Relaxed structures: MgPt2In

In MgPt2In, every Mg atom was replaced by Al, Zn or Cd. Each began in the structure of MgPt2In, and the atoms and the lattice relaxed within its symmetry.

MgPt2In (Pmm2), relaxed in PBEsol (our DFT code):
{"group": "Pmm2", "cell": {"a": 2.946, "b": 4.688, "c": 4.77}, "sites": [["In", "1b", 0, 0.5, 0.5607], ["Mg", "1a", 0, 0, 0.9939], ["Pt", "1c", 0.5, 0, 0.4824], ["Pt", "1d", 0.5, 0.5, 0.0605]]}

MgPt2In (Pmm2), relaxed in BEEF-vdW (VASP):
{"group": "Pmm2", "cell": {"a": 3.026, "b": 4.795, "c": 4.826}, "sites": [["In", "1b", 0, 0.5, 0.5458], ["Mg", "1a", 0, 0, 0.0067], ["Pt", "1c", 0.5, 0, 0.4996], ["Pt", "1d", 0.5, 0.5, 0.0454]]}

MgPt2In (Pmm2), relaxed in BLYP (VASP):
{"group": "Pmm2", "cell": {"a": 3.045, "b": 4.878, "c": 4.895}, "sites": [["In", "1b", 0, 0.5, 0.5389], ["Mg", "1a", 0, 0, 0.0136], ["Pt", "1c", 0.5, 0, 0.5071], ["Pt", "1d", 0.5, 0.5, 0.0378]]}

MgPt2In (Pmm2), relaxed in HISS (our DFT code):
{"group": "Pmm2", "cell": {"a": 2.967, "b": 4.712, "c": 4.732}, "sites": [["In", "1b", 0, 0.5, 0.5416], ["Mg", "1a", 0, 0, 0.0101], ["Pt", "1c", 0.5, 0, 0.5041], ["Pt", "1d", 0.5, 0.5, 0.0418]]}

MgPt2In (Pmm2), relaxed in HSE06 (our DFT code):
{"group": "Pmm2", "cell": {"a": 2.97, "b": 4.724, "c": 4.758}, "sites": [["In", "1b", 0, 0.5, 0.5474], ["Mg", "1a", 0, 0, 0.0053], ["Pt", "1c", 0.5, 0, 0.4972], ["Pt", "1d", 0.5, 0.5, 0.0475]]}

AlPt2In (Pmm2), unstable to distortion according to a learned potential, relaxed in PBEsol (our DFT code):
{"group": "Pmm2", "cell": {"a": 2.852, "b": 3.915, "c": 6.505}, "sites": [["Al", "1a", 0, 0, 0.0942], ["In", "1b", 0, 0.5, 0.613], ["Pt", "1c", 0.5, 0, 0.4116], ["Pt", "1d", 0.5, 0.5, 0.9787]]}

AlPt2In (Pmm2), unstable to distortion according to a learned potential, relaxed in BEEF-vdW (VASP):
{"group": "Pmm2", "cell": {"a": 2.907, "b": 3.821, "c": 6.943}, "sites": [["Al", "1a", 0, 0, 0.1052], ["In", "1b", 0, 0.5, 0.6179], ["Pt", "1c", 0.5, 0, 0.4055], ["Pt", "1d", 0.5, 0.5, 0.969]]}

AlPt2In (Pmm2), unstable to distortion according to a learned potential, relaxed in BLYP (VASP):
{"group": "Pmm2", "cell": {"a": 2.92, "b": 3.908, "c": 7.037}, "sites": [["Al", "1a", 0, 0, 0.1062], ["In", "1b", 0, 0.5, 0.6158], ["Pt", "1c", 0.5, 0, 0.406], ["Pt", "1d", 0.5, 0.5, 0.9695]]}

AlPt2In (Pmm2), unstable to distortion according to a learned potential, relaxed in HISS (our DFT code):
{"group": "Pmm2", "cell": {"a": 2.866, "b": 3.877, "c": 6.529}, "sites": [["Al", "1a", 0, 0, 0.0951], ["In", "1b", 0, 0.5, 0.6144], ["Pt", "1c", 0.5, 0, 0.4089], ["Pt", "1d", 0.5, 0.5, 0.9791]]}

AlPt2In (Pmm2), unstable to distortion according to a learned potential, relaxed in HSE06 (our DFT code):
{"group": "Pmm2", "cell": {"a": 2.87, "b": 3.783, "c": 6.768}, "sites": [["Al", "1a", 0, 0, 0.1031], ["In", "1b", 0, 0.5, 0.6173], ["Pt", "1c", 0.5, 0, 0.4069], ["Pt", "1d", 0.5, 0.5, 0.9701]]}

ZnPt2In (Pmm2), relaxed in BEEF-vdW (VASP):
{"group": "Pmm2", "cell": {"a": 2.954, "b": 4.734, "c": 4.828}, "sites": [["In", "1b", 0, 0.5, 0.5618], ["Pt", "1c", 0.5, 0, 0.4808], ["Pt", "1d", 0.5, 0.5, 0.0578], ["Zn", "1a", 0, 0, 0.9971]]}

ZnPt2In (Pmm2), relaxed in BLYP (VASP):
{"group": "Pmm2", "cell": {"a": 2.978, "b": 4.804, "c": 4.954}, "sites": [["In", "1b", 0, 0.5, 0.561], ["Pt", "1c", 0.5, 0, 0.4775], ["Pt", "1d", 0.5, 0.5, 0.054], ["Zn", "1a", 0, 0, 0.005]]}

ZnPt2In (Pmm2), relaxed in HISS (our DFT code):
{"group": "Pmm2", "cell": {"a": 2.91, "b": 4.619, "c": 4.736}, "sites": [["In", "1b", 0, 0.5, 0.5631], ["Pt", "1c", 0.5, 0, 0.4788], ["Pt", "1d", 0.5, 0.5, 0.0596], ["Zn", "1a", 0, 0, 0.996]]}

ZnPt2In (Pmm2), relaxed in HSE06 (our DFT code):
{"group": "Pmm2", "cell": {"a": 2.915, "b": 4.634, "c": 4.765}, "sites": [["In", "1b", 0, 0.5, 0.5653], ["Pt", "1c", 0.5, 0, 0.476], ["Pt", "1d", 0.5, 0.5, 0.0613], ["Zn", "1a", 0, 0, 0.9948]]}

CdPt2In (Pmm2), unstable to distortion according to a learned potential, relaxed in PBEsol (our DFT code):
{"group": "Pmm2", "cell": {"a": 2.93, "b": 4.772, "c": 4.87}, "sites": [["Cd", "1a", 0, 0, 0.9858], ["In", "1b", 0, 0.5, 0.5635], ["Pt", "1c", 0.5, 0, 0.4797], ["Pt", "1d", 0.5, 0.5, 0.0685]]}

CdPt2In (Pmm2), unstable to distortion according to a learned potential, relaxed in BEEF-vdW (VASP):
{"group": "Pmm2", "cell": {"a": 3.009, "b": 4.911, "c": 4.962}, "sites": [["Cd", "1a", 0, 0, 0.9961], ["In", "1b", 0, 0.5, 0.5525], ["Pt", "1c", 0.5, 0, 0.4921], ["Pt", "1d", 0.5, 0.5, 0.0569]]}

CdPt2In (Pmm2), unstable to distortion according to a learned potential, relaxed in HISS (our DFT code):
{"group": "Pmm2", "cell": {"a": 2.963, "b": 4.787, "c": 4.848}, "sites": [["Cd", "1a", 0, 0, 0.9965], ["In", "1b", 0, 0.5, 0.5519], ["Pt", "1c", 0.5, 0, 0.4921], ["Pt", "1d", 0.5, 0.5, 0.057]]}

CdPt2In (Pmm2), unstable to distortion according to a learned potential, relaxed in HSE06 (our DFT code):
{"group": "Pmm2", "cell": {"a": 2.967, "b": 4.801, "c": 4.875}, "sites": [["Cd", "1a", 0, 0, 0.9946], ["In", "1b", 0, 0.5, 0.554], ["Pt", "1c", 0.5, 0, 0.4896], ["Pt", "1d", 0.5, 0.5, 0.0592]]}

ZnPt2In (Pmm2), held on the lattice of MgPt2In, relaxed in r2SCAN (our DFT code):
{"group": "Pmm2", "cell": {"a": 2.967, "b": 4.713, "c": 4.773}, "sites": [["In", "1b", 0, 0.5, 0.5607], ["Pt", "1c", 0.5, 0, 0.4798], ["Pt", "1d", 0.5, 0.5, 0.057], ["Zn", "1a", 0, 0, 0]]}

ZnPt2In (Pmm2), held on the lattice of MgPt2In, relaxed in PBEsol (our DFT code):
{"group": "Pmm2", "cell": {"a": 2.946, "b": 4.688, "c": 4.77}, "sites": [["In", "1b", 0, 0.5, 0.5652], ["Pt", "1c", 0.5, 0, 0.4749], ["Pt", "1d", 0.5, 0.5, 0.0615], ["Zn", "1a", 0, 0, 0.9959]]}

ZnPt2In (Pmm2), held on the lattice of MgPt2In, relaxed in BEEF-vdW (VASP):
{"group": "Pmm2", "cell": {"a": 3.026, "b": 4.795, "c": 4.825}, "sites": [["In", "1b", 0, 0.5, 0.5549], ["Pt", "1c", 0.5, 0, 0.4878], ["Pt", "1d", 0.5, 0.5, 0.0521], ["Zn", "1a", 0, 0, 0.0026]]}

ZnPt2In (Pmm2), held on the lattice of MgPt2In, relaxed in BLYP (VASP):
{"group": "Pmm2", "cell": {"a": 3.045, "b": 4.878, "c": 4.894}, "sites": [["In", "1b", 0, 0.5, 0.5519], ["Pt", "1c", 0.5, 0, 0.4881], ["Pt", "1d", 0.5, 0.5, 0.0476], ["Zn", "1a", 0, 0, 0.01]]}

ZnPt2In (Pmm2), held on the lattice of MgPt2In, relaxed in HISS (our DFT code):
{"group": "Pmm2", "cell": {"a": 2.967, "b": 4.712, "c": 4.732}, "sites": [["In", "1b", 0, 0.5, 0.5531], ["Pt", "1c", 0.5, 0, 0.489], ["Pt", "1d", 0.5, 0.5, 0.0515], ["Zn", "1a", 0, 0, 0.004]]}

ZnPt2In (Pmm2), held on the lattice of MgPt2In, relaxed in HSE06 (our DFT code):
{"group": "Pmm2", "cell": {"a": 2.97, "b": 4.724, "c": 4.758}, "sites": [["In", "1b", 0, 0.5, 0.5562], ["Pt", "1c", 0.5, 0, 0.4852], ["Pt", "1d", 0.5, 0.5, 0.0541], ["Zn", "1a", 0, 0, 0.0021]]}
